Relaxed structures: Ba2Ag4InSi3

In Ba2Ag4InSi3, every Ag atom was replaced by Cd or Au. Each began in the structure of Ba2Ag4InSi3, and the atoms and the lattice relaxed within its symmetry.

Ba2Ag4InSi3 (P-4m2), relaxed in LDA (VASP):
{"group": "P-4m2", "cell": {"a": 4.479, "c": 10.736}, "sites": [["Ag", "1a", 0, 0, 0], ["Ag", "1b", 0.5, 0.5, 0], ["Ag", "2g", 0, 0.5, 0.6425], ["Ba", "2g", 0, 0.5, 0.2413], ["In", "1c", 0.5, 0.5, 0.5], ["Si", "1d", 0, 0, 0.5], ["Si", "2g", 0, 0.5, 0.8785]]}

Ba2Ag4InSi3 (P-4m2), relaxed in LAK (VASP):
{"group": "P-4m2", "cell": {"a": 4.641, "c": 11.37}, "sites": [["Ag", "1a", 0, 0, 0], ["Ag", "1b", 0.5, 0.5, 0], ["Ag", "2g", 0, 0.5, 0.6459], ["Ba", "2g", 0, 0.5, 0.2377], ["In", "1c", 0.5, 0.5, 0.5], ["Si", "1d", 0, 0, 0.5], ["Si", "2g", 0, 0.5, 0.8784]]}

Ba2Ag4InSi3 (P-4m2), relaxed in mBEEF (VASP):
{"group": "P-4m2", "cell": {"a": 4.567, "c": 11.017}, "sites": [["Ag", "1a", 0, 0, 0], ["Ag", "1b", 0.5, 0.5, 0], ["Ag", "2g", 0, 0.5, 0.6417], ["Ba", "2g", 0, 0.5, 0.2404], ["In", "1c", 0.5, 0.5, 0.5], ["Si", "1d", 0, 0, 0.5], ["Si", "2g", 0, 0.5, 0.8803]]}

Ba2Ag4InSi3 (P-4m2), relaxed in HSE06 (our DFT code):
{"group": "P-4m2", "cell": {"a": 4.57, "c": 11.097}, "sites": [["Ag", "1a", 0, 0, 0], ["Ag", "1b", 0.5, 0.5, 0], ["Ag", "2g", 0, 0.5, 0.6441], ["Ba", "2g", 0, 0.5, 0.239], ["In", "1c", 0.5, 0.5, 0.5], ["Si", "1d", 0, 0, 0.5], ["Si", "2g", 0, 0.5, 0.8795]]}

Ba2Ag4InSi3 (P-4m2), relaxed in HISS (our DFT code):
{"group": "P-4m2", "cell": {"a": 4.562, "c": 11.106}, "sites": [["Ag", "1a", 0, 0, 0], ["Ag", "1b", 0.5, 0.5, 0], ["Ag", "2g", 0, 0.5, 0.6441], ["Ba", "2g", 0, 0.5, 0.2388], ["In", "1c", 0.5, 0.5, 0.5], ["Si", "1d", 0, 0, 0.5], ["Si", "2g", 0, 0.5, 0.8797]]}

Ba2Ag4InSi3 (P-4m2), relaxed in AM05 (SIESTA):
{"group": "P-4m2", "cell": {"a": 4.525, "c": 10.955}, "sites": [["Ag", "1a", 0, 0, 0], ["Ag", "1b", 0.5, 0.5, 0], ["Ag", "2g", 0, 0.5, 0.6443], ["Ba", "2g", 0, 0.5, 0.2404], ["In", "1c", 0.5, 0.5, 0.5], ["Si", "1d", 0, 0, 0.5], ["Si", "2g", 0, 0.5, 0.8783]]}

Ba2Cd4InSi3 (P-4m2), relaxed in PBEsol (our DFT code):
{"group": "P-4m2", "cell": {"a": 4.602, "c": 11.451}, "sites": [["Ba", "2g", 0, 0.5, 0.2409], ["Cd", "1a", 0, 0, 0], ["Cd", "1b", 0.5, 0.5, 0], ["Cd", "2g", 0, 0.5, 0.6418], ["In", "1c", 0.5, 0.5, 0.5], ["Si", "1d", 0, 0, 0.5], ["Si", "2g", 0, 0.5, 0.8692]]}

Ba2Cd4InSi3 (P-4m2), relaxed in mBEEF (VASP):
{"group": "P-4m2", "cell": {"a": 4.67, "c": 11.625}, "sites": [["Ba", "2g", 0, 0.5, 0.2421], ["Cd", "1a", 0, 0, 0], ["Cd", "1b", 0.5, 0.5, 0], ["Cd", "2g", 0, 0.5, 0.6398], ["In", "1c", 0.5, 0.5, 0.5], ["Si", "1d", 0, 0, 0.5], ["Si", "2g", 0, 0.5, 0.8684]]}

Ba2Cd4InSi3 (P-4m2), relaxed in HSE06 (our DFT code):
{"group": "P-4m2", "cell": {"a": 4.66, "c": 11.661}, "sites": [["Ba", "2g", 0, 0.5, 0.2413], ["Cd", "1a", 0, 0, 0], ["Cd", "1b", 0.5, 0.5, 0], ["Cd", "2g", 0, 0.5, 0.6417], ["In", "1c", 0.5, 0.5, 0.5], ["Si", "1d", 0, 0, 0.5], ["Si", "2g", 0, 0.5, 0.8686]]}

Ba2Cd4InSi3 (P-4m2), relaxed in HISS (our DFT code):
{"group": "P-4m2", "cell": {"a": 4.644, "c": 11.629}, "sites": [["Ba", "2g", 0, 0.5, 0.2413], ["Cd", "1a", 0, 0, 0], ["Cd", "1b", 0.5, 0.5, 0], ["Cd", "2g", 0, 0.5, 0.6418], ["In", "1c", 0.5, 0.5, 0.5], ["Si", "1d", 0, 0, 0.5], ["Si", "2g", 0, 0.5, 0.8687]]}

Ba2Cd4InSi3 (P-4m2), relaxed in AM05 (SIESTA):
{"group": "P-4m2", "cell": {"a": 4.605, "c": 11.511}, "sites": [["Ba", "2g", 0, 0.5, 0.2404], ["Cd", "1a", 0, 0, 0], ["Cd", "1b", 0.5, 0.5, 0], ["Cd", "2g", 0, 0.5, 0.6427], ["In", "1c", 0.5, 0.5, 0.5], ["Si", "1d", 0, 0, 0.5], ["Si", "2g", 0, 0.5, 0.8695]]}

Ba2Au4InSi3 (P-4m2), relaxed in PBEsol (our DFT code):
{"group": "P-4m2", "cell": {"a": 4.519, "c": 10.652}, "sites": [["Au", "1a", 0, 0, 0], ["Au", "1b", 0.5, 0.5, 0], ["Au", "2g", 0, 0.5, 0.6442], ["Ba", "2g", 0, 0.5, 0.2423], ["In", "1c", 0.5, 0.5, 0.5], ["Si", "1d", 0, 0, 0.5], ["Si", "2g", 0, 0.5, 0.8796]]}

Ba2Au4InSi3 (P-4m2), relaxed in LDA (VASP):
{"group": "P-4m2", "cell": {"a": 4.492, "c": 10.548}, "sites": [["Au", "1a", 0, 0, 0], ["Au", "1b", 0.5, 0.5, 0], ["Au", "2g", 0, 0.5, 0.6431], ["Ba", "2g", 0, 0.5, 0.2427], ["In", "1c", 0.5, 0.5, 0.5], ["Si", "1d", 0, 0, 0.5], ["Si", "2g", 0, 0.5, 0.8792]]}

Ba2Au4InSi3 (P-4m2), relaxed in LAK (VASP):
{"group": "P-4m2", "cell": {"a": 4.633, "c": 10.95}, "sites": [["Au", "1a", 0, 0, 0], ["Au", "1b", 0.5, 0.5, 0], ["Au", "2g", 0, 0.5, 0.6499], ["Ba", "2g", 0, 0.5, 0.2407], ["In", "1c", 0.5, 0.5, 0.5], ["Si", "1d", 0, 0, 0.5], ["Si", "2g", 0, 0.5, 0.882]]}

Ba2Au4InSi3 (P-4m2), relaxed in mBEEF (VASP):
{"group": "P-4m2", "cell": {"a": 4.545, "c": 10.675}, "sites": [["Au", "1a", 0, 0, 0], ["Au", "1b", 0.5, 0.5, 0], ["Au", "2g", 0, 0.5, 0.6427], ["Ba", "2g", 0, 0.5, 0.2426], ["In", "1c", 0.5, 0.5, 0.5], ["Si", "1d", 0, 0, 0.5], ["Si", "2g", 0, 0.5, 0.8822]]}

Ba2Au4InSi3 (P-4m2), relaxed in HSE06 (our DFT code):
{"group": "P-4m2", "cell": {"a": 4.535, "c": 10.883}, "sites": [["Au", "1a", 0, 0, 0], ["Au", "1b", 0.5, 0.5, 0], ["Au", "2g", 0, 0.5, 0.6451], ["Ba", "2g", 0, 0.5, 0.2414], ["In", "1c", 0.5, 0.5, 0.5], ["Si", "1d", 0, 0, 0.5], ["Si", "2g", 0, 0.5, 0.879]]}

Ba2Au4InSi3 (P-4m2), relaxed in HISS (our DFT code):
{"group": "P-4m2", "cell": {"a": 4.514, "c": 10.897}, "sites": [["Au", "1a", 0, 0, 0], ["Au", "1b", 0.5, 0.5, 0], ["Au", "2g", 0, 0.5, 0.6447], ["Ba", "2g", 0, 0.5, 0.2414], ["In", "1c", 0.5, 0.5, 0.5], ["Si", "1d", 0, 0, 0.5], ["Si", "2g", 0, 0.5, 0.8786]]}

Ba2Au4InSi3 (P-4m2), relaxed in AM05 (SIESTA):
{"group": "P-4m2", "cell": {"a": 4.533, "c": 10.692}, "sites": [["Au", "1a", 0, 0, 0], ["Au", "1b", 0.5, 0.5, 0], ["Au", "2g", 0, 0.5, 0.6457], ["Ba", "2g", 0, 0.5, 0.2422], ["In", "1c", 0.5, 0.5, 0.5], ["Si", "1d", 0, 0, 0.5], ["Si", "2g", 0, 0.5, 0.8795]]}

Ba2Cd4InSi3 (P-4m2), held on the lattice of Ba2Ag4InSi3, relaxed in r2SCAN (our DFT code):
{"group": "P-4m2", "cell": {"a": 4.573, "c": 11.022}, "sites": [["Ba", "2g", 0, 0.5, 0.2433], ["Cd", "1a", 0, 0, 0], ["Cd", "1b", 0.5, 0.5, 0], ["Cd", "2g", 0, 0.5, 0.6407], ["In", "1c", 0.5, 0.5, 0.5], ["Si", "1d", 0, 0, 0.5], ["Si", "2g", 0, 0.5, 0.8699]]}

Ba2Cd4InSi3 (P-4m2), held on the lattice of Ba2Ag4InSi3, relaxed in PBEsol (our DFT code):
{"group": "P-4m2", "cell": {"a": 4.514, "c": 10.872}, "sites": [["Ba", "2g", 0, 0.5, 0.2428], ["Cd", "1a", 0, 0, 0], ["Cd", "1b", 0.5, 0.5, 0], ["Cd", "2g", 0, 0.5, 0.6411], ["In", "1c", 0.5, 0.5, 0.5], ["Si", "1d", 0, 0, 0.5], ["Si", "2g", 0, 0.5, 0.8702]]}

Ba2Cd4InSi3 (P-4m2), held on the lattice of Ba2Ag4InSi3, relaxed in mBEEF (VASP):
{"group": "P-4m2", "cell": {"a": 4.567, "c": 11.017}, "sites": [["Ba", "2g", 0, 0.5, 0.2439], ["Cd", "1a", 0, 0, 0], ["Cd", "1b", 0.5, 0.5, 0], ["Cd", "2g", 0, 0.5, 0.6397], ["In", "1c", 0.5, 0.5, 0.5], ["Si", "1d", 0, 0, 0.5], ["Si", "2g", 0, 0.5, 0.8694]]}

Ba2Cd4InSi3 (P-4m2), held on the lattice of Ba2Ag4InSi3, relaxed in HSE06 (our DFT code):
{"group": "P-4m2", "cell": {"a": 4.57, "c": 11.097}, "sites": [["Ba", "2g", 0, 0.5, 0.2429], ["Cd", "1a", 0, 0, 0], ["Cd", "1b", 0.5, 0.5, 0], ["Cd", "2g", 0, 0.5, 0.6414], ["In", "1c", 0.5, 0.5, 0.5], ["Si", "1d", 0, 0, 0.5], ["Si", "2g", 0, 0.5, 0.8695]]}

Ba2Cd4InSi3 (P-4m2), held on the lattice of Ba2Ag4InSi3, relaxed in HISS (our DFT code):
{"group": "P-4m2", "cell": {"a": 4.562, "c": 11.106}, "sites": [["Ba", "2g", 0, 0.5, 0.2428], ["Cd", "1a", 0, 0, 0], ["Cd", "1b", 0.5, 0.5, 0], ["Cd", "2g", 0, 0.5, 0.6415], ["In", "1c", 0.5, 0.5, 0.5], ["Si", "1d", 0, 0, 0.5], ["Si", "2g", 0, 0.5, 0.8694]]}

Ba2Cd4InSi3 (P-4m2), held on the lattice of Ba2Ag4InSi3, relaxed in AM05 (SIESTA):
{"group": "P-4m2", "cell": {"a": 4.525, "c": 10.955}, "sites": [["Ba", "2g", 0, 0.5, 0.2428], ["Cd", "1a", 0, 0, 0], ["Cd", "1b", 0.5, 0.5, 0], ["Cd", "2g", 0, 0.5, 0.6419], ["In", "1c", 0.5, 0.5, 0.5], ["Si", "1d", 0, 0, 0.5], ["Si", "2g", 0, 0.5, 0.8703]]}
